Relaxed structures: Sb2Te3

One point defect at a time was put into Sb2Te3: Sb vacancy; Te vacancy (6-fold site); Sb-on-Te antisite (6-fold site). The perfect cell has 35 atoms. Its lattice was held, and the atoms relaxed.

A neutral Sb vacancy in Sb2Te3 (R-3m), 35-atom cell, spin-polarized, relaxed in PBE+D3(BJ) (VASP):
{"group": "R3", "cell": {"a": 11.308, "c": 29.818}, "sites": [["Sb", "3a", 0, 0, 0.7439], ["Sb", "9b", 0.0454, 0.2391, 0.4093], ["Sb", "9b", 0.0488, 0.2445, 0.2101], ["Sb", "9b", 0.1331, 0.7015, 0.7463], ["Sb", "9b", 0.1432, 0.7214, 0.5426], ["Te", "3a", 0, 0, 0.1421], ["Te", "3a", 0, 0, 0.3524], ["Te", "3a", 0, 0, 0.9311], ["Te", "9b", 0.0438, 0.2353, 0.0193], ["Te", "9b", 0.0456, 0.2316, 0.5973], ["Te", "9b", 0.0477, 0.2384, 0.8089], ["Te", "9b", 0.1388, 0.7114, 0.9328], ["Te", "9b", 0.1439, 0.7141, 0.353], ["Te", "9b", 0.1492, 0.7137, 0.1433]]}

A neutral Sb-on-Te antisite (6-fold site) in Sb2Te3 (R-3m), 35-atom cell, relaxed in PBE+D3(BJ) (VASP):
{"group": "R-3", "cell": {"a": 11.308, "c": 29.818}, "sites": [["Sb", "3a", 0, 0, 0], ["Sb", "6c", 0, 0, 0.4011], ["Sb", "18f", 0.0472, 0.2339, 0.0635], ["Sb", "18f", 0.0484, 0.2392, 0.2676], ["Te", "6c", 0, 0, 0.2105], ["Te", "18f", 0.047, 0.2372, 0.6664], ["Te", "18f", 0.0477, 0.2368, 0.8779], ["Te", "18f", 0.0499, 0.2406, 0.4566]]}
